Orthorhombic Co5Ni3 from first principles

The starting structure is a calculated one from the Alexandria database (agm003264623).

Method
VASP relaxed the cell in r2SCAN, with PBE PAW potentials (Co, Ni), a 450 eV cutoff, Gaussian smearing of 0.1 eV. That geometry also served for PBEsol+SOC (VASP). A copy was also relaxed with PBEsol (VASP) and the machine-learned potential PET-OMat-S.

Computing times, on virtual CPUs of a shared Intel Xeon server
Method | k-points | One run
r2SCAN (VASP) | 7×7×10 | not given
r2SCAN (GPAW) | 7×7×10 | 19 min on 8 CPUs
PBEsol (VASP) | 7×7×10 | not given
PBEsol+SOC (VASP) | 7×7×10 | not given
SCAN+rVV10 (VASP) | 7×7×10 | not given
PET-OMat-S | n/a | under 1 s on 1 CPU
PBEsol+DMFT (w2dynamics) | 12×8×8 | not given
One run is the wall time to compute the 8-atom cell from scratch, at fixed geometry with those k-points, plus any analysis of its bands, orbitals and charges, which differs between methods. DMFT's k-points and times are for primitive cells, which can have fewer atoms, and one run covers its bands and all the iterations of its loop.

r2SCAN tends to overstate a metal's moments. The density of states is a broadened average over interpolated bands, and can be 20% or more from the value at the Fermi level itself. Bulk Co5Ni3 was computed with parallel spins. At its relaxed geometry under PBEsol, one antiparallel start ends about 140 meV per magnetic atom higher, and no other order was tried. The k-mesh alone can make changes of about 3% in the density of states, so its trend here is hardly resolved. A review of the runs doubts the density of states and spin moment per atom from SCAN+rVV10 (VASP), as the run may have ended in a false, metastable or unconverged electronic or spin state.

Structure
Orthorhombic, Cmmm (No. 65), with a = 6.926 Å, b = 7.093 Å, c = 3.462 Å
Co 2a (0, 0, 0), 4e (1/4, 1/4, 0), 4j (0, 0.247, 1/2)
Ni 2b (0, 1/2, 0), 4h (0.254, 0, 1/2)

Properties
Property | r2SCAN | PBEsol | PBEsol+SOC | PET-OMat-S
Formation energy (eV/atom) | −0.021 | 0.005 | n/a | 0.002
Spin moment per atom (μB) | 1.39 | 1.24 | 1.27 | n/a
Volume per atom (Å³) | 10.63 | 10.36 | n/a | 10.82
Bulk modulus (GPa) | n/a | n/a | n/a | 183
Density of states at E_F (states/eV per atom) | 0.85 | 1.10 | 1.13 | n/a

It has no band gap in r2SCAN, and the states at the Fermi level are mainly Co d and Ni d. Dynamical mean-field theory (PBEsol+DMFT in w2dynamics; U = 7.3 eV and J = 0.88 eV on Co d; U = 8.5 eV and J = 0.93 eV on Ni d) describes the paramagnet at 600 K. Such results depend on U and J. The paramagnet is a metal whose quasiparticles are damped, so its mass enhancement is rough. It has a mass enhancement of 2.6 and unscreened d moments of up to 1.0 μB.

Stability
At 0 K, PET-OMat-S finds no imaginary vibration in a supercell of 64 atoms.